Relaxed structures: WMoTe4

One point defect at a time was put into WMoTe4: Te vacancy (site 2 of 4); W vacancy. The perfect cell has 24 atoms. Its lattice was held, and the atoms relaxed.

A neutral Te vacancy (site 2 of 4) in WMoTe4 (P21/m), 24-atom cell, relaxed in PBE+D3(BJ) (VASP):
23
Lattice="0 -6.9633 0 6.3018 -3.4816 0.0051 -0.9291 3.4816 13.3673" pbc="T T T"
W 1.065 -6.093 0.049
W 1.007 -2.611 0.107
Te 3.586 -2.611 1.417
Te 0.472 -4.378 2.074
Te 0.472 -0.844 2.074
Te 3.208 -4.365 4.645
Te 3.208 -0.857 4.645
Te 0.011 -2.611 5.28
Te -0.002 0.87 5.274
Mo 3.847 -6.093 6.627
Mo 3.83 -2.611 6.607
Mo 1.566 -4.367 6.803
Mo 1.566 -0.856 6.803
Te 5.404 -7.844 8.125
Te 5.404 -4.342 8.125
Te 2.204 -6.093 8.78
Te 2.176 -2.611 8.765
Te 4.942 -6.093 11.158
Te 4.819 -2.611 11.286
Te 1.763 -4.354 11.999
Te 1.763 -0.868 11.999
W 4.272 -4.473 13.196
W 4.272 -0.749 13.196

A neutral W vacancy in WMoTe4 (P21/m), 24-atom cell, relaxed in PBE+D3(BJ) (VASP):
23
Lattice="0 -6.9633 0 6.3018 -3.4816 0.0051 -0.9291 3.4816 13.3673" pbc="T T T"
W 1.163 -2.611 0.055
Te 3.687 -2.611 1.354
Te 3.603 -6.093 1.709
Te 0.548 -4.445 1.902
Te 0.548 -0.777 1.902
Te 3.251 -4.332 4.617
Te 3.251 -0.891 4.617
Te 0.018 -2.611 5.176
Te 0.021 0.87 5.236
Mo 3.844 -6.093 6.567
Mo 3.87 -2.611 6.598
Mo 1.582 -4.345 6.749
Mo 1.582 -0.878 6.749
Te 5.423 -7.812 8.105
Te 5.423 -4.374 8.105
Te 2.175 -6.093 8.73
Te 2.2 -2.611 8.728
Te 4.965 -2.611 11.233
Te 4.569 -6.093 11.567
Te 1.7 -4.224 11.968
Te 1.7 -0.999 11.968
W 4.115 -4.044 13.358
W 4.115 -1.179 13.358
